Trigonal Sn3Pb3Se5Te from first principles

This crystal was modelled from Sn3Ge3Se5Te (P3m1; itself made from GeSe by substitution) by replacing Ge by Pb.

Method
The geometry is from PBEsol (GPAW, 550 eV cutoff) under symmetry constraints. Single-point runs followed with the hybrid HSE06 (VASP). Values from the machine-learned potential MACE-MPA-0 and r2SCAN (VASP) follow a separate relaxation.

Computing times, on virtual CPUs of a shared Intel Xeon server
Method | k-points | One run
PBEsol (GPAW) | 7×7×1 | 2.9 min on 2 CPUs
r2SCAN (VASP) | 7×7×1 | not given
SCAN+rVV10 (VASP) | 7×7×1 | not given
HSE06 (VASP) | 4×4×1 | not given
M06-SX (VASP) | 4×4×1 | not given
MACE-MPA-0 | n/a | under 1 s on 1 CPU
One run is the wall time to compute the 12-atom cell from scratch, at fixed geometry with those k-points, plus any analysis of its bands, orbitals and charges, which differs between methods.

Spin-orbit coupling is left out of the properties listed below, though the crystal holds Pb and Te.

Structure
The crystal is trigonal, P3m1 (No. 156), with a = 4.289 Å, c = 21.052 Å. Its sites are Pb 1b (1/3, 2/3, 0.1600), 1b (1/3, 2/3, 0.6658), 1c (2/3, 1/3, 0.8337); Se 1c (2/3, 1/3, 0.0748), 1b (1/3, 2/3, 0.4219), 1c (2/3, 1/3, 0.5798), 1a (0, 0, 0.7483), 1b (1/3, 2/3, 0.9170); Sn 1a (0, 0, 0.9970), 1c (2/3, 1/3, 0.3447), 1a (0, 0, 0.5024); Te 1a (0, 0, 0.2545).

Stability
At 0 K, MACE-MPA-0 finds no imaginary vibration in a supercell of 48 atoms.

Properties
Property | Method and value
Band gap (eV) | HSE06 gives 0.16, r2SCAN gives 0.18
Formation energy (eV/atom) | PBEsol gives −0.455, MACE-MPA-0 gives −0.479, r2SCAN gives −0.511
Volume per atom (Å³) | PBEsol gives 27.95, MACE-MPA-0 gives 29.76, r2SCAN gives 29.22
Bulk modulus (GPa) | MACE-MPA-0 gives 42